Relaxed structures: Ba3MnSn2O9

In Ba3MnSn2O9, one Sn atom in 4 was replaced by Nb, Pb or Bi. All runs used one cell of 30 atoms, in which the atoms and the lattice relaxed.

Ba3MnSn2O9 (P-3m1), spin-polarized, relaxed in PBEsol:
{"group": "P-3m1", "cell": {"a": 5.708, "c": 6.99}, "sites": [["Ba", "1a", 0, 0, 0], ["Ba", "2d", "1/3", "2/3", 0.3369], ["Mn", "1b", 0, 0, 0.5], ["O", "3e", 0, 0.5, 0], ["O", "6i", 0.1597, 0.3193, 0.6587], ["Sn", "2d", "1/3", "2/3", 0.8259]]}

Nb substituting for Sn in Ba3MnSn2O9 (P-3m1), 1 in 4, spin-polarized, relaxed in PBEsol:
30
Lattice="5.7196 -0.001 0.0014 -2.8606 4.9528 -0.0014 0.0033 -0.0019 14.0356" pbc="T T T"
O -1.426 2.479 0.003
O 1.421 2.478 0.005
O -0.003 4.944 0.003
Sn 2.857 1.649 1.202
Ba -0.003 3.3 2.321
O 1.385 0.799 2.43
O 4.326 0.801 2.431
O 2.857 3.349 2.43
Mn 2.857 4.951 3.471
Ba 2.86 1.648 4.632
O 0.001 1.654 4.693
O -1.42 4.118 4.695
O 1.425 4.12 4.693
Nb 0.001 3.298 5.77
O -1.403 2.486 6.976
O 1.409 2.486 6.976
O 0.002 4.92 6.976
Ba 2.861 4.948 7.06
Sn 2.861 1.647 8.223
O 1.379 0.792 9.374
O 4.343 0.792 9.375
Ba 0.001 3.298 9.404
O 2.861 3.358 9.374
Mn 2.861 4.948 10.514
O 0.002 1.589 11.63
Ba 2.861 1.647 11.644
O -1.478 4.152 11.628
O 1.482 4.152 11.63
Sn 0.001 3.298 12.802
Ba 2.86 4.949 13.987

Pb substituting for Sn in Ba3MnSn2O9 (P-3m1), 1 in 4, spin-polarized, relaxed in PBEsol:
30
Lattice="5.7401 0 0 -2.87 4.971 0 0 0 14.0731" pbc="T T T"
Sn 2.87 1.657 1.203
Ba 0 3.314 2.343
O 1.381 0.797 2.365
O 4.359 0.797 2.365
O 2.87 3.377 2.365
Mn 0 0 3.463
O 0 1.545 4.578
Ba 2.87 1.657 4.644
O -1.532 4.199 4.578
O 1.532 4.199 4.578
Pb 0 3.314 5.803
Ba 0 0 7.063
O 2.87 0.032 7.095
O 1.462 2.47 7.095
O 4.278 2.47 7.095
Sn 2.87 1.657 8.326
Ba 0 3.314 9.429
O 1.37 0.791 9.469
O 4.371 0.791 9.469
O 2.87 3.39 9.469
Mn 0 0 10.58
O 0 1.587 11.683
Ba 2.87 1.657 11.724
O -1.495 4.177 11.683
O 1.495 4.177 11.683
Sn 0 3.314 12.849
Ba 0 0 14.064
O 2.87 0 14.06
O -1.435 2.486 14.06
O 1.435 2.486 14.06

Bi substituting for Sn in Ba3MnSn2O9 (P-3m1), 1 in 4, spin-polarized, relaxed in PBEsol:
30
Lattice="5.7549 0 0 -2.8775 4.9839 0 0 0 14.1325" pbc="T T T"
Sn 2.877 1.661 1.196
Ba 0 3.323 2.329
O 1.396 0.806 2.365
O 4.359 0.806 2.365
O 2.877 3.372 2.365
Mn 0 0 3.461
O 0 1.545 4.594
Ba 2.877 1.661 4.622
O -1.539 4.211 4.594
O 1.539 4.211 4.594
Bi 0 3.323 5.829
Ba 0 0 7.128
O 2.877 0.034 7.141
O 1.468 2.475 7.141
O 4.287 2.475 7.141
Sn 2.877 1.661 8.386
O 1.37 0.791 9.514
O 4.385 0.791 9.514
Ba 0 3.323 9.494
O 2.877 3.402 9.514
Mn 0 0 10.638
O 0 1.592 11.731
O -1.499 4.188 11.731
O 1.499 4.188 11.731
Ba 2.877 1.661 11.783
Sn 0 3.323 12.904
Ba 0 0 14.126
O 2.877 0 14.107
O -1.438 2.492 14.107
O 1.438 2.492 14.107
